Tetragonal MnWO5 from first principles

The starting structure is that of VMoO5 (P4/n), with V replaced by Mn, and Mo replaced by W.

Method
VASP relaxed the atoms and the lattice in PBE+U, with PBE PAW potentials (O, Mn_pv, W_sv), a 520 eV cutoff, Gaussian smearing of 0.05 eV, U = 3.9 eV on Mn d, U = 6.2 eV on W d and 3×3×6 k-points along the computed cell's own vectors. r2SCAN was run once at that geometry, with no U, from the same starting spins. The spins are collinear and spin–orbit coupling is left out, so no moment has an orbital part. An atom's moment is the part within a sphere round it, so the atoms' moments needn't add up to the cell's. In a test, such moments on V to Ni lay typically 0.2 to 0.4 μB from measured ordered moments. In a test, a search of spin orders like the one below ended with antiparallel spins for three in four known antiferromagnets, and with parallel ones for seven in eight ferromagnets.

Computing times, on virtual CPUs of a shared server
Method | k-points | Work | Runs | Total CPU time
PBE+U (VASP) | 3×3×6 | 1 cell of 14 atoms, relaxed | 10 | 2.6 h
r2SCAN (VASP) | 3×3×6 | 1 cell of 14 atoms, fixed geometry | 1 | 9 min
A total includes any relaxation, mostly from another method's geometry, and further runs for band edges, spin states, other properties or references, whose cells and meshes can differ.

A machine-learned potential finds that the relaxed structure, once disturbed, distorts and gains about 174 meV per atom or more. In a metal, r2SCAN tends to overstate moments. The PBE+U formation energy is against the pure elements, each relaxed by the same method but with no U on Mn or W. It includes the fitted corrections of Wang et al. (2021) that the Materials Project uses: −0.687 eV for each O, −1.668 eV for each Mn and −4.438 eV for each W. In a test on known compounds, such values lay typically 0.05 eV per atom from measured enthalpies, and over 0.18 in one case of ten. It doesn't show whether the crystal is stable against other compounds.

Structure
The crystal is tetragonal, P4/n (No. 85, origin choice 1), with a = 6.825 Å, c = 3.807 Å. These and the sites are of the conventional cell, and the computed one has 14 atoms.

Element | Site | Position | Spin moment in PBE+U (μB) | Spin moment in r2SCAN (μB)
O | 8g | 0.4570, 0.2821, 0.2364 | −0.04 | −0.02
O | 2c | 0, 1/2, 0.2614 | −0.10 | 0.05
Mn | 2c | 1/2, 0, 0.2407 | 3.16 | 2.88
W | 2b | 0, 0, 1/2 | 0.05 | 0.04

Results
Net spin moment of the 14-atom cell: PBE+U gives 6.00 μB, r2SCAN gives 6.00 μB
Formation energy: PBE+U gives −1.742 eV/atom
Volume: PBE+U gives 12.67 Å³ per atom

In PBE+U the state given has parallel spins, and no gap or one of under 0.1 eV. Its spins started with sizes of 5 μB on Mn and 0.6 μB on W. The crystal was first relaxed from a start with parallel spins, and two other patterns of signs were then tried at that geometry. The first state is the one given. The nearest other had antiparallel spins that cancel, and lay 2 meV per atom of Mn above it. So small a difference leaves the true order open. The relaxation kept the symmetry of the atoms and their starting spins. Any distortions of under 0.02 Å were then averaged out.